Relaxed structures: PuCoC2

Films of PuCoC2 with (010) faces were cut to different thicknesses. Each has the bulk's composition, and bare surfaces. Indices refer to the conventional cell of the ordered crystal (Amm2). The in-plane lattice was held at the bulk's, and all atoms relaxed.

PuCoC2 (Amm2), spin-polarized, relaxed in rVV10:
{"group": "Amm2", "cell": {"a": 3.672, "b": 4.557, "c": 6.031}, "sites": [["C", "4e", 0.5, 0.1523, 0.6959], ["Co", "2b", 0.5, 0, 0.3889], ["Pu", "2a", 0, 0, 0.0043]]}

The (010) surface of PuCoC2 (Amm2), 4.5 Å film, spin-polarized, relaxed in PBEsol:
8
Lattice="3.5582 0 0 0 5.867 0 0 0 16.6467" pbc="T T F"
C 1.779 4.667 6.691
Pu 0 3.04 7.141
Co 1.779 0.601 7.18
C 1.779 4.688 8.07
C 1.779 1.754 8.577
Pu 0 0.106 9.506
Co 1.779 3.534 9.467
C 1.779 1.733 9.955

The (010) surface of PuCoC2 (Amm2), 4.5 Å film, spin-polarized, relaxed in rVV10:
8
Lattice="3.6714 0 0 0 6.0308 0 0 0 16.6467" pbc="T T F"
C 1.836 4.85 6.677
Pu 0 3.055 7.088
Co 1.836 0.664 7.176
C 1.836 4.789 8.027
C 1.836 1.774 8.619
Co 1.836 3.679 9.471
Pu 0 0.04 9.559
C 1.836 1.835 9.97

The (010) surface of PuCoC2 (Amm2), 6.7 Å film, spin-polarized, relaxed in PBEsol (doubtful):
12
Lattice="3.5582 0 0 0 5.867 0 0 0 18.8906" pbc="T T F"
C 1.779 4.705 6.59
Pu 0 2.946 7.086
Co 1.779 0.627 7.277
C 1.779 4.628 7.941
C 1.779 1.818 8.732
Pu 0 0.08 9.445
Co 1.779 3.589 9.445
C 1.779 1.818 10.158
C 1.779 4.628 10.95
Co 1.779 0.627 11.614
Pu 0 2.946 11.805
C 1.779 4.705 12.301

The (010) surface of PuCoC2 (Amm2), 6.7 Å film, spin-polarized, relaxed in rVV10 (doubtful):
12
Lattice="3.6714 0 0 0 6.0308 0 0 0 18.8906" pbc="T T F"
C 1.836 4.917 6.577
Pu 0 2.944 7.044
Co 1.836 0.701 7.247
C 1.836 4.716 7.892
C 1.836 1.871 8.744
Pu 0 0.047 9.445
Co 1.836 3.695 9.445
C 1.836 1.871 10.147
C 1.836 4.716 10.999
Co 1.836 0.701 11.644
Pu 0 2.944 11.846
C 1.836 4.917 12.314

The (010) surface of PuCoC2 (Amm2), 9.0 Å film, spin-polarized, relaxed in PBEsol (doubtful):
16
Lattice="3.5582 0 0 0 5.867 0 0 0 21.1346" pbc="T T F"
C 1.779 4.687 6.612
Pu 0 2.942 7.089
Co 1.779 0.623 7.267
C 1.779 4.619 7.966
C 1.779 1.822 8.716
Pu 0 0.052 9.413
Co 1.779 3.588 9.478
C 1.779 1.79 10.131
C 1.779 4.723 11.004
Co 1.779 0.655 11.656
Pu 0 2.986 11.721
C 1.779 4.756 12.419
C 1.779 1.686 13.168
Co 1.779 3.557 13.868
Pu 0 0.009 14.045
C 1.779 1.753 14.522

The (010) surface of PuCoC2 (Amm2), 9.0 Å film, spin-polarized, relaxed in rVV10 (doubtful):
16
Lattice="3.6714 0 0 0 6.0308 0 0 0 21.1346" pbc="T T F"
C 1.836 4.896 6.58
Pu 0 2.946 7.027
Co 1.836 0.701 7.23
C 1.836 4.709 7.898
C 1.836 1.87 8.727
Pu 0 0.026 9.405
Co 1.836 3.691 9.45
C 1.836 1.846 10.125
C 1.836 4.862 11.01
Co 1.836 0.676 11.684
Pu 0 3.041 11.73
C 1.836 4.886 12.408
C 1.836 1.693 13.236
Co 1.836 3.717 13.905
Pu 0 5.962 14.108
C 1.836 1.881 14.554

The (010) surface of PuCoC2 (Amm2), 11.2 Å film, spin-polarized, relaxed in PBEsol (doubtful):
20
Lattice="3.5582 0 0 0 5.867 0 0 0 23.3785" pbc="T T F"
C 1.779 4.691 6.604
Pu 0 2.937 7.09
Co 1.779 0.624 7.271
C 1.779 4.616 7.956
C 1.779 1.813 8.728
Pu 0 0.044 9.42
Co 1.779 3.585 9.467
C 1.779 1.786 10.144
C 1.779 4.725 10.989
Co 1.779 0.655 11.689
Pu 0 2.948 11.689
C 1.779 4.725 12.39
C 1.779 1.786 13.234
Co 1.779 3.585 13.912
Pu 0 0.044 13.958
C 1.779 1.813 14.651
C 1.779 4.616 15.422
Co 1.779 0.624 16.107
Pu 0 2.937 16.289
C 1.779 4.691 16.775

The (010) surface of PuCoC2 (Amm2), 11.2 Å film, spin-polarized, relaxed in rVV10 (doubtful):
20
Lattice="3.6714 0 0 0 6.0308 0 0 0 23.3785" pbc="T T F"
C 1.836 4.902 6.563
Pu 0 2.944 7.015
Co 1.836 0.704 7.22
C 1.836 4.708 7.879
C 1.836 1.863 8.722
Pu 0 0.018 9.4
Co 1.836 3.69 9.43
C 1.836 1.844 10.12
C 1.836 4.854 10.995
Co 1.836 0.668 11.689
Pu 0 3.008 11.689
C 1.836 4.854 12.384
C 1.836 1.844 13.259
Co 1.836 3.69 13.949
Pu 0 0.018 13.979
C 1.836 1.863 14.657
C 1.836 4.708 15.499
Co 1.836 0.704 16.158
Pu 0 2.944 16.363
C 1.836 4.902 16.816
